Relaxed structures: CdZn5O6

One point defect at a time was put into CdZn5O6: O vacancy (next to 1 Cd and 5 Zn); O interstitial. The perfect cell has 24 atoms. Its lattice was held, and the atoms relaxed.

CdZn5O6 (C2/m), relaxed in HSE06:
{"group": "C2/m", "cell": {"a": 15.999, "b": 3.068, "c": 5.347, "beta": 109.36}, "sites": [["Cd", "2c", 0, 0, 0.5], ["O", "4i", 0.0857, 0, 0.9326], ["O", "4i", 0.0926, 0.5, 0.4133], ["O", "4i", 0.2487, 0, 0.7546], ["Zn", "2b", 0, 0.5, 0], ["Zn", "4i", 0.1692, 0.5, 0.8379], ["Zn", "4i", 0.1695, 0, 0.3334]]}

CdZn5O6 (C2/m), relaxed in PBEsol:
{"group": "C2/m", "cell": {"a": 15.966, "b": 3.059, "c": 5.331, "beta": 109.36}, "sites": [["Cd", "2c", 0, 0, 0.5], ["O", "4i", 0.0854, 0, 0.9345], ["O", "4i", 0.0939, 0.5, 0.4159], ["O", "4i", 0.2491, 0, 0.7559], ["Zn", "2b", 0, 0.5, 0], ["Zn", "4i", 0.1689, 0.5, 0.8377], ["Zn", "4i", 0.1701, 0, 0.334]]}

CdZn5O6 (C2/m), relaxed in r2SCAN+rVV10+SOC:
{"group": "C2/m", "cell": {"a": 15.929, "b": 3.052, "c": 5.322, "beta": 109.37}, "sites": [["Cd", "2c", 0, 0, 0.5], ["O", "4i", 0.0859, 0, 0.9339], ["O", "4i", 0.0932, 0.5, 0.413], ["O", "4i", 0.2486, 0, 0.7548], ["Zn", "2b", 0, 0.5, 0], ["Zn", "4i", 0.1689, 0.5, 0.8379], ["Zn", "4i", 0.17, 0, 0.3339]]}

A neutral O vacancy (next to 1 Cd and 5 Zn) in CdZn5O6 (C2/m), 24-atom cell, relaxed in HSE06:
23
Lattice="0 6.135 0 1.7751 3.0675 -5.0433 -7.9994 1.5338 -0.004" pbc="T T T"
Zn -6.105 6.225 -5.044
O 0.19 6.119 -4.619
Zn -1.267 4.612 -4.287
Zn -1.232 7.672 -4.29
O -2.602 6.151 -3.784
O -2.615 3.072 -3.721
Zn -4.121 4.591 -3.356
Zn -4.09 7.679 -3.361
O -5.481 3.059 -2.953
Cd 0.682 3.064 -3.039
O -5.484 6.137 -2.993
Cd 0.855 6.133 -2.489
O -0.732 1.483 -1.799
O -0.736 4.635 -1.818
Zn -2.069 3.058 -1.652
Zn -2.133 6.134 -1.732
O -3.585 4.632 -1.234
O -3.585 7.636 -1.234
Zn -5.044 3.092 -0.874
Zn -5.051 6.117 -0.881
O -6.454 4.612 -0.365
O -6.431 1.527 -0.324
Zn -7.892 6.059 -0.006

A neutral O vacancy (next to 1 Cd and 5 Zn) in CdZn5O6 (C2/m), 24-atom cell, relaxed in PBEsol:
23
Lattice="0 6.1172 0 1.7704 3.0586 -5.0286 -7.9829 1.5293 -0.0056" pbc="T T T"
Zn -6.082 6.209 -5.013
Zn -6.091 9.107 -5.01
O 0.143 6.088 -4.6
Zn -1.267 4.59 -4.291
Zn -1.223 7.657 -4.29
O -2.597 6.137 -3.766
O -2.587 3.069 -3.694
Zn -4.067 7.654 -3.36
Zn -4.098 4.581 -3.349
Cd 0.648 3.058 -3.06
O -5.481 6.114 -3.011
O -5.464 9.168 -2.972
Cd 0.841 6.12 -2.483
O -0.734 4.622 -1.759
O -0.735 1.469 -1.744
Zn -2.131 6.112 -1.72
Zn -2.058 3.047 -1.648
O -3.59 4.623 -1.24
O -3.593 7.612 -1.248
Zn -5.036 3.082 -0.883
Zn -5.053 6.099 -0.902
O -6.425 4.6 -0.371
O -6.39 1.523 -0.327

A neutral O vacancy (next to 1 Cd and 5 Zn) in CdZn5O6 (C2/m), 24-atom cell, relaxed in r2SCAN:
23
Lattice="0 6.124 0 1.7728 3.062 -5.0371 -7.9896 1.531 -0.0042" pbc="T T T"
Zn -6.092 6.216 -5.03
Zn -6.105 9.114 -5.03
O 0.169 6.097 -4.611
Zn -1.266 4.598 -4.285
Zn -1.222 7.664 -4.288
O -2.598 6.144 -3.777
O -2.605 3.069 -3.709
Zn -4.107 4.584 -3.352
Zn -4.076 7.665 -3.36
Cd 0.664 3.06 -3.061
O -5.467 3.053 -2.962
O -5.476 6.125 -3.003
Cd 0.85 6.124 -2.483
O -0.737 1.477 -1.774
O -0.739 4.625 -1.792
Zn -2.134 6.121 -1.727
Zn -2.067 3.051 -1.645
O -3.585 4.625 -1.235
O -3.588 7.621 -1.238
Zn -5.038 3.087 -0.877
Zn -5.05 6.105 -0.89
O -6.441 4.606 -0.374
O -6.41 1.525 -0.322

A neutral O vacancy (next to 1 Cd and 5 Zn) in CdZn5O6 (C2/m), 24-atom cell, relaxed in r2SCAN+rVV10+SOC:
23
Lattice="0 6.104 0 1.7677 3.052 -5.0202 -7.9646 1.526 -0.0035" pbc="T T T"
Zn -6.086 6.188 -5.018
Zn -6.1 9.083 -5.02
O 0.191 6.091 -4.604
Zn -1.245 4.578 -4.256
Zn -1.213 7.642 -4.259
O -2.588 6.12 -3.771
O -2.606 3.053 -3.709
Zn -4.067 7.638 -3.351
Zn -4.092 4.571 -3.335
Cd 0.679 3.049 -3.043
O -5.45 6.107 -2.98
O -5.447 3.045 -2.94
Cd 0.855 6.102 -2.473
O -0.738 1.479 -1.796
O -0.742 4.61 -1.816
Zn -2.132 6.104 -1.714
Zn -2.073 3.042 -1.642
O -3.566 4.607 -1.227
O -3.572 7.598 -1.225
Zn -5.021 3.076 -0.864
Zn -5.034 6.085 -0.873
O -6.433 4.588 -0.383
O -6.406 1.52 -0.313

A neutral O interstitial in CdZn5O6 (C2/m), 24-atom cell, relaxed in HSE06:
25
Lattice="0 6.135 0 1.7751 3.0675 -5.0433 -7.9994 1.5338 -0.004" pbc="T T T"
O 0.204 9.279 -4.786
O 0.32 6.191 -4.749
Zn -1.242 4.658 -4.229
Zn -1.286 7.678 -4.249
O -2.602 6.134 -3.792
O -2.685 9.224 -3.838
Zn -4.155 4.643 -3.49
Zn -4.086 7.711 -3.304
O -5.49 3.121 -2.98
O -5.427 6.167 -2.922
Cd 0.872 3.116 -2.638
Cd -7.079 7.674 -2.545
O -0.79 4.66 -2.2
O -0.741 7.741 -2.17
Zn -2.117 6.159 -1.782
Zn -2.105 3.146 -1.736
O -3.535 1.598 -1.258
O -3.568 4.608 -1.227
Zn -4.959 3.043 -0.904
Zn -4.839 6.224 -0.909
O -6.604 5.438 -0.659
O -6.586 1.712 -0.379
Zn -0.123 1.533 -0.093
O -6.44 4.144 -0.124
Zn -0.192 4.767 -0.004

A neutral O interstitial in CdZn5O6 (C2/m), 24-atom cell, relaxed in PBEsol:
25
Lattice="0 6.1172 0 1.7704 3.0586 -5.0286 -7.9829 1.5293 -0.0056" pbc="T T T"
Zn 1.563 7.816 -5.019
O 0.184 9.254 -4.781
O 0.323 6.165 -4.74
Zn -1.235 4.646 -4.218
Zn -1.279 7.653 -4.233
O -2.601 6.112 -3.784
O -2.691 9.199 -3.825
Zn -4.138 4.622 -3.489
Zn -4.069 7.686 -3.3
O -5.468 3.109 -2.969
O -5.385 6.143 -2.9
Cd 0.88 3.11 -2.626
Cd -7.059 7.642 -2.54
O -0.796 4.642 -2.198
O -0.749 7.718 -2.183
Zn -2.119 6.138 -1.782
Zn -2.105 3.136 -1.738
O -3.521 1.6 -1.246
O -3.553 4.584 -1.213
Zn -4.954 3.033 -0.907
Zn -4.808 6.197 -0.905
O -6.59 5.464 -0.647
O -6.596 1.721 -0.373
Zn -0.137 1.534 -0.103
O -6.434 4.124 -0.13

A neutral O interstitial in CdZn5O6 (C2/m), 24-atom cell, relaxed in r2SCAN:
25
Lattice="0 6.124 0 1.7728 3.062 -5.0371 -7.9896 1.531 -0.0042" pbc="T T T"
Zn 1.538 7.798 -5.003
O 0.202 9.255 -4.773
O 0.306 6.16 -4.738
Zn -1.24 4.647 -4.223
Zn -1.285 7.664 -4.236
O -2.607 6.13 -3.791
O -2.678 9.205 -3.831
Zn -4.142 4.618 -3.498
Zn -4.085 7.688 -3.339
O -5.478 3.106 -2.989
O -5.415 6.148 -2.94
Cd 0.878 3.107 -2.591
Cd -7.075 7.648 -2.52
O -0.801 4.637 -2.195
O -0.748 7.716 -2.171
Zn -2.112 6.147 -1.781
Zn -2.109 3.126 -1.74
O -3.522 1.591 -1.263
O -3.561 4.595 -1.227
Zn -4.946 3.037 -0.911
Zn -4.802 6.208 -0.924
O -6.588 5.536 -0.612
O -6.547 1.76 -0.377
O -6.45 4.15 -0.196
Zn -0.122 1.523 -0.066

A neutral O interstitial in CdZn5O6 (C2/m), 24-atom cell, relaxed in r2SCAN+rVV10+SOC:
25
Lattice="0 6.104 0 1.7677 3.052 -5.0202 -7.9646 1.526 -0.0035" pbc="T T T"
Zn 1.526 7.767 -4.977
O 0.196 9.223 -4.754
O 0.296 6.138 -4.718
Zn -1.233 4.632 -4.208
Zn -1.276 7.639 -4.223
O -2.599 6.114 -3.783
O -2.665 9.174 -3.82
Zn -4.123 4.6 -3.479
Zn -4.072 7.661 -3.337
O -5.462 3.091 -2.984
O -5.406 6.128 -2.942
Cd 0.875 3.092 -2.575
Cd -7.056 7.62 -2.502
O -0.8 4.619 -2.182
O -0.744 7.687 -2.158
Zn -2.106 6.128 -1.775
Zn -2.102 3.111 -1.735
O -3.506 1.586 -1.265
O -3.553 4.583 -1.236
Zn -4.925 3.028 -0.91
Zn -4.786 6.195 -0.921
O -6.566 5.534 -0.602
O -6.513 1.758 -0.372
O -6.434 4.137 -0.214
Zn -0.12 1.514 -0.05
